Crystal record: Ag2Ga2SeSTe2 (P1)

This crystal was derived from AgInSTe (Cc) by replacing 50% of the S by Se in an ordered pattern, then replacing In by Ga.

Our DFT code relaxed the cell in HSE06, with our DFT code's soft PAW datasets, plane waves to 420 eV, Gaussian smearing of 0.02 eV. That geometry also served for LDA+SOC (GPAW). A copy was also relaxed with r2SCAN (our DFT code).

Computing times, on virtual CPUs of a shared AMD EPYC server
Method | k-points | One run
HSE06 (our DFT code) | 4×4×4 | 1.9 min on 2 CPUs
r2SCAN (our DFT code) | 4×4×4 | 1.7 min on 1 CPU
LDA+SOC (GPAW) | 4×4×4 | not given
mBJ (VASP) | 4×4×4 | not given
MS-PBEl (VASP) | 4×4×4 | not given
DD-r2SCANH (our DFT code) | 3×3×2 | 1.7 min on 1 CPU
One run is the wall time to compute the 8-atom cell from scratch, at fixed geometry with those k-points, plus any analysis of its bands, orbitals and charges, which differs between methods. One run of DD-r2SCANH (our DFT code) leaves out the run for its permittivity.

The formation energy's elemental references include the S8 molecule.

data_Ag2Ga2SeSTe2
_symmetry_space_group_name_H-M 'P1'
_symmetry_Int_Tables_number 1
_cell_length_a 6.115
_cell_length_b 6.172
_cell_length_c 7.047
_cell_angle_alpha 114.91
_cell_angle_beta 114.08
_cell_angle_gamma 90.05
loop_
_atom_site_label
_atom_site_fract_x
_atom_site_fract_y
_atom_site_fract_z
Se1 0.7446 0.5288 0.2502
S1 0.5239 0.7329 0.7489
Ag1 0.8535 0.1275 0.9881
Ag2 0.1614 0.8704 0.5119
Ga1 0.6406 0.4221 0.5032
Ga2 0.4174 0.6486 0.9952
Te1 0.023 0.2992 0.7501
Te2 0.2921 0.0271 0.2479

Property | Method and value
Band gap (eV) | HSE06 gives 1.41, r2SCAN gives 0.92, LDA+SOC gives 0.16
Formation energy (eV/atom) | HSE06 gives −0.486, r2SCAN gives −0.449
Volume per atom (Å³) | HSE06 gives 26.93, r2SCAN gives 26.70
Harmonic-mean electron mass (m_e) | r2SCAN gives 0.106
Harmonic-mean hole mass (m_e) | r2SCAN gives 0.24

In HSE06 the gap is direct.

At 0 K, HSE06 finds no imaginary vibration at the zone centre.